Relaxed structures: C8H5ClN2O6

In C8H5ClN2O6, every Cl atom was replaced by F, Br or I. Each began in the structure of C8H5ClN2O6, and the atoms and the lattice relaxed within its symmetry.

C8H5ClN2O6 (P-1), relaxed in rVV10 (our DFT code):
{"group": "P-1", "cell": {"a": 4.783, "b": 9.405, "c": 11.28, "alpha": 72.83, "beta": 87.35, "gamma": 87.35}, "sites": [["C", "2i", 0.0022, 0.8064, 0.3791], ["C", "2i", 0.0618, 0.9567, 0.3193], ["C", "2i", 0.0773, 0.9746, 0.7905], ["C", "2i", 0.1857, 0.269, 0.6697], ["C", "2i", 0.2675, 0.0462, 0.84], ["C", "2i", 0.2844, 0.4992, 0.1678], ["C", "2i", 0.3208, 0.1957, 0.7792], ["C", "2i", 0.4696, 0.7294, 0.1673], ["Cl", "2i", 0.2779, 0.0618, 0.3759], ["H", "2i", 0.069, 0.5285, 0.1911], ["H", "2i", 0.223, 0.3852, 0.6215], ["H", "2i", 0.3155, 0.526, 0.0669], ["H", "2i", 0.3359, 0.3824, 0.2137], ["H", "2i", 0.37, 0.9858, 0.9253], ["N", "2i", 0.0212, 0.8164, 0.8579], ["N", "2i", 0.1302, 0.7207, 0.4969], ["O", "2i", 0.0055, 0.3831, 0.4343], ["O", "2i", 0.1917, 0.7209, 0.841], ["O", "2i", 0.1924, 0.2071, 0.0741], ["O", "2i", 0.3049, 0.7976, 0.0887], ["O", "2i", 0.3654, 0.7549, 0.5198], ["O", "2i", 0.4814, 0.5808, 0.2168]]}

C8H5ClN2O6 (P-1), relaxed in r2SCAN+D3(BJ) (VASP):
{"group": "P-1", "cell": {"a": 4.756, "b": 9.344, "c": 11.223, "alpha": 73.05, "beta": 87.41, "gamma": 87.33}, "sites": [["C", "2i", 0.0011, 0.8069, 0.3785], ["C", "2i", 0.0621, 0.9569, 0.3186], ["C", "2i", 0.0774, 0.9751, 0.7913], ["C", "2i", 0.1874, 0.2688, 0.6701], ["C", "2i", 0.2685, 0.0467, 0.8405], ["C", "2i", 0.2794, 0.5001, 0.1688], ["C", "2i", 0.3223, 0.1959, 0.7795], ["C", "2i", 0.4678, 0.7291, 0.1674], ["Cl", "2i", 0.2763, 0.0618, 0.3744], ["H", "2i", 0.0643, 0.5317, 0.1906], ["H", "2i", 0.2257, 0.3846, 0.6214], ["H", "2i", 0.3128, 0.5252, 0.0683], ["H", "2i", 0.3272, 0.3833, 0.2157], ["H", "2i", 0.3713, 0.9865, 0.9255], ["N", "2i", 0.0213, 0.8176, 0.858], ["N", "2i", 0.1275, 0.7221, 0.4959], ["O", "2i", 0.0074, 0.3819, 0.4363], ["O", "2i", 0.1918, 0.7223, 0.8411], ["O", "2i", 0.1923, 0.2055, 0.0745], ["O", "2i", 0.3045, 0.7972, 0.088], ["O", "2i", 0.3607, 0.7572, 0.5198], ["O", "2i", 0.4764, 0.5813, 0.2176]]}

C8H5FN2O6 (P-1), relaxed in r2SCAN+D3(BJ) (VASP):
{"group": "P-1", "cell": {"a": 4.783, "b": 9.132, "c": 10.728, "alpha": 74.33, "beta": 85.64, "gamma": 86.4}, "sites": [["C", "2i", 0.0001, 0.8372, 0.3852], ["C", "2i", 0.0471, 0.9878, 0.316], ["C", "2i", 0.1024, 0.9475, 0.7926], ["C", "2i", 0.1913, 0.2454, 0.6562], ["C", "2i", 0.2725, 0.5028, 0.1974], ["C", "2i", 0.2983, 0.0261, 0.8327], ["C", "2i", 0.3398, 0.1773, 0.7649], ["C", "2i", 0.4547, 0.7397, 0.1856], ["F", "2i", 0.2282, 0.0738, 0.3496], ["H", "2i", 0.0554, 0.5402, 0.2137], ["H", "2i", 0.2202, 0.3627, 0.6025], ["H", "2i", 0.3143, 0.3863, 0.2531], ["H", "2i", 0.3221, 0.5162, 0.0944], ["H", "2i", 0.4128, 0.9708, 0.9172], ["N", "2i", 0.0424, 0.791, 0.8671], ["N", "2i", 0.153, 0.7612, 0.4994], ["O", "2i", 0.1065, 0.6266, 0.5511], ["O", "2i", 0.1863, 0.2267, 0.0715], ["O", "2i", 0.2231, 0.6912, 0.8621], ["O", "2i", 0.299, 0.8025, 0.1002], ["O", "2i", 0.3212, 0.8348, 0.5368], ["O", "2i", 0.4595, 0.5918, 0.2453]]}

C8H5BrN2O6 (P-1), relaxed in r2SCAN+D3(BJ) (VASP):
{"group": "P-1", "cell": {"a": 4.778, "b": 9.37, "c": 11.546, "alpha": 71.85, "beta": 87.12, "gamma": 88.19}, "sites": [["Br", "2i", 0.2871, 0.0697, 0.3718], ["C", "2i", 0.0108, 0.1972, 0.6277], ["C", "2i", 0.0563, 0.9532, 0.3121], ["C", "2i", 0.0758, 0.9779, 0.7966], ["C", "2i", 0.1984, 0.2728, 0.6748], ["C", "2i", 0.2661, 0.0493, 0.8445], ["C", "2i", 0.2754, 0.4986, 0.1645], ["C", "2i", 0.326, 0.199, 0.7831], ["C", "2i", 0.464, 0.7269, 0.1652], ["H", "2i", 0.0624, 0.524, 0.1911], ["H", "2i", 0.2417, 0.3892, 0.6259], ["H", "2i", 0.3011, 0.5317, 0.0654], ["H", "2i", 0.3281, 0.3809, 0.2058], ["H", "2i", 0.3637, 0.9885, 0.9286], ["N", "2i", 0.0163, 0.8194, 0.8644], ["N", "2i", 0.1069, 0.717, 0.4889], ["O", "2i", 0.0382, 0.3837, 0.4425], ["O", "2i", 0.1845, 0.7244, 0.8494], ["O", "2i", 0.1966, 0.2047, 0.0688], ["O", "2i", 0.3, 0.7968, 0.0893], ["O", "2i", 0.343, 0.748, 0.5114], ["O", "2i", 0.4736, 0.5781, 0.2121]]}

C8H5IN2O6 (P-1), relaxed in r2SCAN+D3(BJ) (VASP):
{"group": "P-1", "cell": {"a": 4.93, "b": 9.28, "c": 12.028, "alpha": 69.93, "beta": 86.04, "gamma": 88.58}, "sites": [["C", "2i", 0.0313, 0.9313, 0.3059], ["C", "2i", 0.0577, 0.2195, 0.6331], ["C", "2i", 0.0816, 0.995, 0.8023], ["C", "2i", 0.241, 0.2922, 0.6791], ["C", "2i", 0.2672, 0.0624, 0.8498], ["C", "2i", 0.2693, 0.4896, 0.1522], ["C", "2i", 0.3443, 0.2136, 0.7881], ["C", "2i", 0.4521, 0.717, 0.16], ["H", "2i", 0.068, 0.4963, 0.1937], ["H", "2i", 0.2681, 0.5443, 0.0564], ["H", "2i", 0.3021, 0.4091, 0.629], ["H", "2i", 0.3389, 0.3719, 0.176], ["H", "2i", 0.3481, 0.9977, 0.934], ["I", "2i", 0.2903, 0.0546, 0.3692], ["N", "2i", 0.0096, 0.8341, 0.8712], ["N", "2i", 0.033, 0.6905, 0.4842], ["O", "2i", 0.1335, 0.3985, 0.446], ["O", "2i", 0.1675, 0.7351, 0.8595], ["O", "2i", 0.2007, 0.1886, 0.0644], ["O", "2i", 0.2685, 0.7068, 0.5063], ["O", "2i", 0.2917, 0.7935, 0.0902], ["O", "2i", 0.4648, 0.5648, 0.1987]]}
